Relaxed structures: Ge2SiC

Films of Ge2SiC with (11-20) faces were cut to different thicknesses. Each has the bulk's composition, and bare surfaces. Indices refer to the conventional cell of the ordered crystal (P3m1). The in-plane lattice was held at the bulk's, and all atoms relaxed.

The (11-20) surface of Ge2SiC (P3m1), 5.2 Å film, relaxed in PBEsol:
24
Lattice="12.0574 0 0 0 6.0551 0 0 0 16.4952" pbc="T T F"
Ge 5.125 2.669 5.836
Si 1.592 5.265 5.961
Ge 3.912 4.702 6.613
Ge 0.749 3.17 6.744
C 8.335 1.237 6.793
Si 10.1 1.243 6.944
Ge 7.356 2.891 6.91
C 10.953 2.873 7.435
Ge 5.095 0.07 8.248
Ge 7.589 0.1 8.248
Si 1.93 1.763 8.248
Ge 4.224 2.387 8.248
C 8.157 4.241 8.248
Si 10 4.278 8.248
Ge 0.702 5.699 8.248
C 10.752 6.019 8.248
C 10.953 2.873 9.06
Si 10.1 1.243 9.551
Ge 7.356 2.891 9.586
C 8.335 1.237 9.702
Ge 0.749 3.17 9.751
Ge 3.912 4.702 9.883
Si 1.592 5.265 10.534
Ge 5.125 2.669 10.659

The (11-20) surface of Ge2SiC (P3m1), 8.7 Å film, relaxed in PBEsol:
40
Lattice="12.0574 0 0 0 6.0551 0 0 0 19.9905" pbc="T T F"
Ge 5.318 2.676 5.572
Si 1.626 5.313 5.777
Ge 3.931 4.56 6.361
Ge 0.528 3.334 6.472
Ge 7.509 2.936 6.896
C 10.792 2.992 6.979
C 8.353 1.228 7.07
Si 10.091 1.333 7.26
Ge 4.113 2.241 7.896
Ge 5.075 6.041 7.922
Si 1.694 1.967 7.99
Ge 0.73 5.849 8.069
Ge 7.545 6.038 8.333
Si 10.141 4.038 8.383
C 8.214 4.098 8.378
C 10.773 5.991 8.385
C 8.177 0.958 9.995
Si 10.147 0.971 9.995
Ge 0.706 2.866 9.995
Ge 5.084 3.034 9.995
Ge 7.565 2.984 9.995
C 10.715 3.03 9.995
Si 1.76 4.966 9.995
Ge 4.128 5.243 9.995
Si 10.141 4.038 11.607
C 8.214 4.098 11.612
C 10.773 5.991 11.605
Ge 7.545 6.038 11.657
Ge 0.73 5.849 11.922
Si 1.694 1.967 12.001
Ge 4.113 2.241 12.094
Ge 5.075 6.041 12.069
Si 10.091 1.333 12.731
C 8.353 1.228 12.92
C 10.792 2.992 13.011
Ge 7.509 2.936 13.095
Ge 0.528 3.334 13.518
Ge 3.931 4.56 13.629
Si 1.626 5.313 14.214
Ge 5.318 2.676 14.418
